Relaxed structures: Li4GeSiS6

Films of Li4GeSiS6 with (010) faces were cut to different thicknesses. Each has the bulk's composition, and bare surfaces. Indices refer to the conventional cell of the ordered crystal (Cm). The in-plane lattice was held at the bulk's, and all atoms relaxed.

The (010) surface of Li4GeSiS6 (Cm), 5.9 Å film, relaxed in PBE (GPAW):
12
Lattice="6.1144 0 0 -0.0405 6.837 0 0 0 16.942" pbc="T T F"
S 5.542 1.325 6.546
S 2.447 5.486 6.644
Li 3.188 0.949 6.775
Li 0.093 5.875 6.777
Ge 6.015 2.245 8.471
S 2.254 2.486 8.471
S 5.194 4.423 8.471
Si 2.945 4.598 8.471
Li 3.188 0.949 10.167
Li 0.093 5.875 10.165
S 2.447 5.486 10.298
S 5.542 1.325 10.396

The (010) surface of Li4GeSiS6 (Cm), 11.8 Å film, relaxed in PBE (GPAW):
24
Lattice="6.1144 0 0 -0.0405 6.837 0 0 0 22.8283" pbc="T T F"
S 5.577 1.351 6.504
S 2.483 5.45 6.606
Li 3.249 0.899 6.87
Li 0.149 5.919 6.86
Ge 6.045 2.272 8.42
Si 2.974 4.576 8.432
S 2.277 2.477 8.53
S 5.216 4.434 8.525
S 2.412 5.562 10.203
S 5.49 1.245 10.28
Li 3.072 1.088 10.501
Li 0.005 5.749 10.464
Li 3.051 4.507 12.327
Li 0.026 2.331 12.365
S 5.47 4.664 12.548
S 2.433 2.144 12.626
S 5.236 1.016 14.303
S 2.256 5.896 14.298
Si 2.994 1.157 14.396
Ge 6.024 5.69 14.408
Li 0.169 2.5 15.968
Li 3.228 4.317 15.958
S 2.503 2.031 16.222
S 5.557 4.77 16.324

The (010) surface of Li4GeSiS6 (Cm), 17.7 Å film, relaxed in PBE (GPAW):
36
Lattice="6.1144 0 0 -0.0405 6.837 0 0 0 28.7145" pbc="T T F"
S 5.596 1.351 6.503
S 2.5 5.452 6.609
Li 0.165 5.917 6.846
Li 3.267 0.901 6.858
Ge 6.065 2.274 8.419
Si 2.994 4.573 8.432
S 2.297 2.474 8.518
S 5.237 4.436 8.51
S 2.435 5.546 10.21
S 5.511 1.258 10.285
Li 0.032 5.768 10.428
Li 3.096 1.068 10.47
Li 0.021 2.345 12.397
Li 3.05 4.489 12.363
S 5.476 4.69 12.498
S 2.436 2.11 12.583
S 5.231 1.028 14.357
Si 2.99 1.143 14.357
Ge 6.019 5.706 14.357
S 2.251 5.886 14.357
S 2.436 2.11 16.131
S 5.476 4.69 16.216
Li 0.021 2.345 16.317
Li 3.05 4.489 16.351
Li 3.096 1.068 18.245
Li 0.032 5.768 18.286
S 5.511 1.258 18.43
S 2.435 5.546 18.505
S 2.297 2.474 20.197
S 5.237 4.436 20.204
Ge 6.065 2.274 20.295
Si 2.994 4.573 20.282
Li 3.267 0.901 21.856
Li 0.165 5.917 21.869
S 2.5 5.452 22.106
S 5.596 1.351 22.211
